Relaxed structures: ZnCr2O4

Biaxial strain was applied to ZnCr2O4 in the (001) plane. Positive strain is tensile. The atoms and the rest of the lattice relaxed, so that the only stress is the imposed one.

ZnCr2O4 (Fd-3m), -2.4% biaxial strain in the (001) plane, spin-polarized, not the ground state, relaxed in PBEsol:
{"group": "I4_1/amd", "origin": 2, "cell": {"a": 5.729, "c": 8.522}, "sites": [["Cr", "8d", 0, 0, 0.5], ["O", "16h", 0, 0.0171, 0.2673], ["Zn", "4a", 0, 0.25, 0.875]]}

ZnCr2O4 (Fd-3m), -1.2% biaxial strain in the (001) plane, spin-polarized, not the ground state, relaxed in PBEsol:
{"group": "I4_1/amd", "origin": 2, "cell": {"a": 5.799, "c": 8.413}, "sites": [["Cr", "8d", 0, 0, 0.5], ["O", "16h", 0, 0.0206, 0.2647], ["Zn", "4a", 0, 0.25, 0.875]]}

ZnCr2O4 (Fd-3m), +1.2% biaxial strain in the (001) plane, spin-polarized, not the ground state, relaxed in PBEsol:
{"group": "I4_1/amd", "origin": 2, "cell": {"a": 5.94, "c": 8.189}, "sites": [["Cr", "8d", 0, 0, 0.5], ["O", "16h", 0, 0.0271, 0.2592], ["Zn", "4a", 0, 0.25, 0.875]]}

ZnCr2O4 (Fd-3m), +2.4% biaxial strain in the (001) plane, spin-polarized, not the ground state, relaxed in PBEsol:
{"group": "I4_1/amd", "origin": 2, "cell": {"a": 6.011, "c": 8.073}, "sites": [["Cr", "8d", 0, 0, 0.5], ["O", "16h", 0, 0.0302, 0.2563], ["Zn", "4a", 0, 0.25, 0.875]]}

ZnCr2O4 (Fd-3m), +2.4% biaxial strain in the (001) plane, other dimensions held, spin-polarized, not the ground state, relaxed in PBEsol:
{"group": "I4_1/amd", "origin": 2, "cell": {"a": 6.011, "c": 8.301}, "sites": [["Cr", "8d", 0, 0, 0.5], ["O", "16h", 0, 0.028, 0.2603], ["Zn", "4a", 0, 0.25, 0.875]]}
